Relaxed structures: YLuO3

The amount of Zr in YLuO3 was varied, by putting it in place of one Lu atom (site 1 of 3) in cells of 45 and 30 atoms. In each cell the atoms and the lattice relaxed.

YLuO3 (P3m1), relaxed in PBE (VASP):
{"group": "P3m1", "cell": {"a": 3.637, "c": 17.59}, "sites": [["Lu", "1a", 0, 0, 0.5819], ["Lu", "1a", 0, 0, 0.9152], ["Lu", "1c", "2/3", "1/3", 0.418], ["O", "1a", 0, 0, 0.1181], ["O", "1a", 0, 0, 0.4523], ["O", "1a", 0, 0, 0.7849], ["O", "1b", "1/3", "2/3", 0.3364], ["O", "1b", "1/3", "2/3", 0.6654], ["O", "1b", "1/3", "2/3", 0.9986], ["O", "1c", "2/3", "1/3", 0.2164], ["O", "1c", "2/3", "1/3", 0.549], ["O", "1c", "2/3", "1/3", 0.8823], ["Y", "1a", 0, 0, 0.2514], ["Y", "1c", "2/3", "1/3", 0.0817], ["Y", "1c", "2/3", "1/3", 0.7484]]}

Zr substituting for Lu (site 1 of 3) in YLuO3 (P3m1), 11.1% Zr, spin-polarized, relaxed in PBE (VASP):
{"group": "P31m", "cell": {"a": 6.301, "c": 17.509}, "sites": [["Lu", "1a", 0, 0, 0.9149], ["Lu", "2b", "1/3", "2/3", 0.5816], ["Lu", "2b", "1/3", "2/3", 0.9139], ["Lu", "3c", 0, 0.6671, 0.4191], ["O", "1a", 0, 0, 0.1184], ["O", "1a", 0, 0, 0.4548], ["O", "1a", 0, 0, 0.7851], ["O", "2b", "1/3", "2/3", 0.1182], ["O", "2b", "1/3", "2/3", 0.4533], ["O", "2b", "1/3", "2/3", 0.7824], ["O", "3c", 0, 0.3221, 0.6635], ["O", "3c", 0, 0.331, 0.3378], ["O", "3c", 0, 0.3325, 0.9983], ["O", "3c", 0, 0.6661, 0.2171], ["O", "3c", 0, 0.6661, 0.8815], ["O", "3c", 0, 0.6703, 0.5512], ["Y", "1a", 0, 0, 0.252], ["Y", "2b", "1/3", "2/3", 0.2519], ["Y", "3c", 0, 0.6667, 0.0814], ["Y", "3c", 0, 0.6693, 0.7468], ["Zr", "1a", 0, 0, 0.5817]]}

Zr substituting for Lu (site 1 of 3) in YLuO3 (P3m1), 16.7% Zr, spin-polarized, relaxed in PBE (VASP):
30
Lattice="3.6324 0 0 -1.8162 3.1457 0 0 0 35.0618" pbc="T T T"
O 0 2.097 0.015
Y 1.816 1.049 1.468
O 0 0 2.119
O 1.816 1.049 3.851
Y 0 0 4.46
O 0 2.097 5.973
Lu 1.816 1.049 7.388
O 0 0 7.997
O 1.816 1.049 9.698
Zr 0 0 10.199
O 0 2.097 11.579
Y 1.816 1.049 13.041
O 0 0 13.684
O 1.816 1.049 15.41
Lu 0 0 15.983
O 0 2.097 17.461
Y 1.816 1.049 18.915
O 0 0 19.566
O 1.816 1.049 21.297
Y 0 0 21.906
O 0 2.097 23.413
Lu 1.816 1.049 24.84
O 0 0 25.453
O 1.816 1.049 27.154
Lu 0 0 27.728
O 0 2.097 29.207
Y 1.816 1.049 30.659
O 0 0 31.31
O 1.816 1.049 33.025
Lu 0 0 33.597
